Crystal record: LuTlPI (R3m)

The starting structure is that of LuTlS2 (R-3m), with S replaced by equal parts of P and I in one ordered arrangement.

How was it computed?
Structure relaxed by PBE+D3(BJ) in the program VASP. Also run on that structure: the hybrid HSE06@PBE (GPAW). Relaxed separately: the machine-learned potential PET-OMat-S+D3(BJ).

Computing times, on virtual CPUs of a shared server
Method | k-points | One run
PBE+D3(BJ) (VASP) | 8×8×8 | not given
TASK (GPAW) | 8×8×8 | 12 min on 2 CPUs
HSE06@PBE (GPAW) | 5×5×5 | 14 min on 4 CPUs
PET-OMat-S+D3(BJ) | n/a | under 1 s on 1 CPU
One run is the wall time to compute the 4-atom cell from scratch, at fixed geometry with those k-points, plus any analysis of its bands, orbitals and charges, which differs between methods.

The HSE06@PBE k-mesh misses a band edge, which was reached by a step of 0.17 eV along the PBE+D3(BJ) bands. Spin-orbit coupling is left out of the properties listed below, though the crystal holds I and Tl. The formation energy's elemental references include the I2 molecule and orthorhombic P. In PBE+D3(BJ), the conduction edge lies off the points of symmetry and was only roughly located, which at times puts the electron mass 10% or more off.

Where are the atoms?
The crystal is trigonal, R3m (No. 160, hexagonal axes), with a = 4.043 Å, c = 25.417 Å. Its sites are P 3a (0, 0, 0.7355); I 3a (0, 0, 0.2705); Lu 3a (0, 0, 0.0180); Tl 3a (0, 0, 0.4759).

What does the calculation predict?
Property | Method and value
Band gap (eV) | PBE+D3(BJ) gives 1.61, HSE06@PBE gives 2.11
Formation energy (eV/atom) | PBE+D3(BJ) gives −1.050, PET-OMat-S+D3(BJ) gives −1.053
Volume per atom (Å³) | PBE+D3(BJ) gives 29.98, PET-OMat-S+D3(BJ) gives 30.22
Bulk modulus (GPa) | PBE+D3(BJ) gives 25, PET-OMat-S+D3(BJ) gives 28
Harmonic-mean electron mass (m_e) | PBE+D3(BJ) gives 0.587
Harmonic-mean hole mass (m_e) | PBE+D3(BJ) gives 0.46

In PBE+D3(BJ) the gap is indirect. TASK in the program GPAW disagrees on the harmonic-mean electron mass, giving 0.783 m_e.

What is known of its stability?
At 0 K, PBE+D3(BJ) finds no imaginary vibration at the zone centre.